Magnetic moments of HoMn12C6 (R-3m)

The starting structure is that of DyNi12B6 (R-3m), with Dy replaced by Ho, Ni replaced by Mn, and B replaced by C.

Method
VASP relaxed the atoms and the lattice in PBE, with PBE PAW potentials (C, Mn_pv, Ho_3), a 520 eV cutoff, Gaussian smearing of 0.1 eV and 5×5×5 k-points along the computed cell's own vectors. The spins are collinear and spin–orbit coupling is left out, so no moment has an orbital part. An atom's moment is the part within a sphere round it, so the atoms' moments needn't add up to the cell's. In a test, such moments on V to Ni lay typically 0.2 to 0.4 μB from measured ordered moments. In a test, a search of spin orders like the one below ended with antiparallel spins for three in four known antiferromagnets, and with parallel ones for seven in eight ferromagnets.

Computing times, on virtual CPUs of a shared server
Method | k-points | Work | Runs | Total CPU time
PBE (VASP) | 5×5×5 | 1 cell of 19 atoms, relaxed | 4 | 9.7 h
A total includes any relaxation, mostly from another method's geometry, and further runs for band edges, spin states, other properties or references, whose cells and meshes can differ.

The 4f electrons of Ho are frozen in the core, as in Ho³⁺, so no computed moment includes theirs. By Hund's rules the free ion has 10 μB, from spin and orbit together, and a crystal's field can lower that. The PBE formation energy is against the pure elements, each relaxed by the same method, and has no fitted corrections. In a test on known compounds, such values lay typically 0.05 eV per atom from measured enthalpies, and over 0.18 in one case of ten. It doesn't show whether the crystal is stable against other compounds.

Structure
The crystal is trigonal, R-3m (No. 166, hexagonal axes), with a = 9.262 Å, c = 7.525 Å. These and the sites are of the conventional cell, and the computed one has 19 atoms.

Element | Site | Position | Spin moment in PBE, without the 4f electrons of Ho (μB)
C | 18h | 0.1849, 0.3698, 0.0431 | −0.07
Mn | 18g | 0, 0.3667, 1/2 | 0.81
Mn | 18h | 0.0904, 0.1808, 0.3698 | 0.88
Ho | 3a | 0, 0, 0 | −0.10

Results
Property | Method and value
Net spin moment of the 19-atom cell, without the 4f electrons of Ho | PBE gives 9.78 μB
Formation energy | PBE gives −0.069 eV/atom
Volume | PBE gives 9.81 Å³ per atom

In PBE the state given has parallel spins, and no gap or one of under 0.1 eV. Its spins started with sizes of 4 μB on Mn. The crystal was first relaxed from a start with parallel spins, and two other patterns of signs were then tried at that geometry. The first state is the one given. The nearest other had antiparallel spins that cancel, and lay 17 meV per atom of Mn above it. An order that wasn't tried may lie lower. The relaxation kept the symmetry of the atoms and their starting spins. Any distortions of under 0.02 Å were then averaged out.